Computed properties of Bi4Se3S5 (Cm)

Bi4Se3S5 was built from BiSe2 (C2/m) by replacing 62.5% of the Se by S in an ordered pattern.

The geometry is from HSE06+D3 (VASP, 450 eV cutoff) under symmetry constraints. Values from r2SCAN+D3(BJ) (VASP) follow a separate relaxation.

Computing times, on virtual CPUs of a shared Intel Xeon server
Method | k-points | One run
HSE06+D3 (VASP) | 3×3×3 | 12 min on 16 CPUs
r2SCAN+D3(BJ) (VASP) | 6×6×6 | 4 min on 8 CPUs
r2SCAN+rVV10 (VASP) | 6×6×6 | 16 min on 1 CPU
rMS-RPBEl (VASP) | 6×6×6 | 11 min on 4 CPUs
r2SCAN0 (VASP) | 3×3×3 | 9.3 min on 16 CPUs
One run is the wall time to compute the 12-atom cell from scratch, at fixed geometry with those k-points, plus any analysis of its bands, orbitals and charges, which differs between methods. Semilocal runs correct the energies, forces and stresses of HSE06+D3 (VASP) for a coarse k-mesh, and a single run's time leaves them out.

Spin-orbit coupling is left out of the properties listed below, though the crystal holds Bi. The formation energy's elemental references include the S8 molecule. HSE06+D3 (VASP): In tests on layered crystals, this functional mostly had a layer's own lattice within 1%, but put the layers 2 to 3% too far apart. The HSE06+D3 k-mesh is coarse, which can put its gap about 0.1 eV off.

data_Bi4Se3S5
_symmetry_space_group_name_H-M 'Cm'
_symmetry_Int_Tables_number 8
_cell_length_a 16.141
_cell_length_b 4.07
_cell_length_c 11.804
_cell_angle_alpha 90
_cell_angle_beta 127.44
_cell_angle_gamma 90
loop_
_atom_site_label
_atom_site_fract_x
_atom_site_fract_y
_atom_site_fract_z
S1 0.844 0 0.1567
S2 0.1637 0 0.8504
Se1 0.7065 0 0.3382
S3 0.2865 0 0.6442
Se2 0.5839 0 0.5516
S4 0.4193 0 0.4663
Se3 0.5342 0 0.939
S5 0.4608 0 0.0476
Bi1 0.8875 0 0.6039
Bi2 0.1061 0 0.3945
Bi3 0.8023 0 0.9081
Bi4 0.2053 0 0.0992

At 0 K, the machine-learned potential PET-OMAD-S+D3(BJ) finds it unstable against strain. Its HSE06+D3 energy of mixing from BiSe2 and BiS2 in the C2/m structure is +10 meV/atom.

Band gap (eV): HSE06+D3 gives 1.63, r2SCAN+D3(BJ) gives 1.21
Formation energy (eV/atom): r2SCAN+D3(BJ) gives −0.387
Volume per atom (Å³): HSE06+D3 gives 25.65, r2SCAN+D3(BJ) gives 25.53
Harmonic-mean electron mass (m_e): r2SCAN+D3(BJ) gives 0.393

In HSE06+D3 the gap is indirect. r2SCAN0 typically makes a semiconductor's gap 0.7 eV too wide. The hybrid r2SCAN0 in the program VASP disagrees on the band gap, giving 2.39 eV. The machine-learned potential PET-OMAD-S+D3(BJ) disagrees on the volume per atom, giving 22.99 Å³.